Relaxed structures: Ru2Co3

Films of Ru2Co3 were cut with (001) or (110) faces. Each has the bulk's composition, and bare surfaces. Indices refer to the conventional cell of the ordered crystal (Immm). On the cubic axes of the simpler crystal in which Co and Ru aren't told apart, (001) is of the type {110} and (110) is of the type {111}. The in-plane lattice was held at the bulk's, and all atoms relaxed.

Ru2Co3 (Immm), spin-polarized, relaxed in PBEsol:
{"group": "Immm", "cell": {"a": 2.587, "b": 3.576, "c": 12.616}, "sites": [["Co", "2a", 0, 0, 0], ["Co", "4i", 0, 0, 0.4073], ["Ru", "4i", 0, 0, 0.1978]]}

The (001) surface of Ru2Co3 (Immm), 12.6 Å film, spin-polarized, relaxed in r2SCAN:
10
Lattice="3.609 0 0 0 2.6317 0 0 0 24.2982" pbc="T T F"
Ru 1.804 1.316 6.5
Co 0 0 7.691
Co 1.804 1.316 8.954
Co 0 0 10.117
Ru 1.804 1.316 11.519
Ru 0 0 12.779
Co 1.804 1.316 14.182
Co 0 0 15.344
Co 1.804 1.316 16.607
Ru 0 0 17.798

The (001) surface of Ru2Co3 (Immm), 12.6 Å film, spin-polarized, relaxed in PBEsol:
10
Lattice="3.576 0 0 0 2.5866 0 0 0 24.2982" pbc="T T F"
Ru 1.788 1.293 6.639
Co 0 0 7.716
Co 1.788 1.293 9.02
Co 0 0 10.148
Ru 1.788 1.293 11.499
Ru 0 0 12.799
Co 1.788 1.293 14.151
Co 0 0 15.278
Co 1.788 1.293 16.582
Ru 0 0 17.659

The (110) surface of Ru2Co3 (Immm), 8.4 Å film, spin-polarized, relaxed in r2SCAN:
20
Lattice="4.4666 0 0 -2.2333 6.4358 0 0 0 19.2876" pbc="T T F"
Ru 1.521 2.579 6.481
Ru -0.712 3.857 6.481
Co 1.574 0 6.616
Co 3.812 1.192 6.587
Co 1.579 5.244 6.587
Ru 3.046 2.594 8.544
Ru 0.812 3.842 8.544
Co 3.043 0 8.585
Co 0.814 1.199 8.567
Co -1.42 5.237 8.567
Co 0.16 0 10.703
Co 2.39 1.199 10.721
Ru 0.158 2.594 10.743
Ru 2.392 3.842 10.743
Co 0.157 5.237 10.721
Co 1.63 0 12.672
Co 3.858 1.192 12.701
Co 1.625 5.244 12.701
Ru 1.683 2.579 12.807
Ru -0.55 3.857 12.807

The (110) surface of Ru2Co3 (Immm), 8.4 Å film, spin-polarized, relaxed in PBEsol:
20
Lattice="4.4134 0 0 -2.2067 6.3083 0 0 0 19.2876" pbc="T T F"
Ru 1.495 2.51 6.505
Ru -0.711 3.798 6.505
Co 1.566 0 6.645
Co 3.772 1.168 6.6
Co 1.565 5.14 6.6
Co 3.015 0 8.602
Co 0.805 1.184 8.58
Ru 3.014 2.519 8.561
Ru 0.807 3.79 8.561
Co -1.402 5.125 8.58
Co 0.151 0 10.686
Co 2.361 1.184 10.708
Ru 0.152 2.519 10.727
Ru 2.359 3.79 10.727
Co 0.154 5.125 10.708
Co 1.599 0 12.643
Co 3.808 1.168 12.688
Co 1.601 5.14 12.688
Ru 1.67 2.51 12.783
Ru -0.536 3.798 12.783
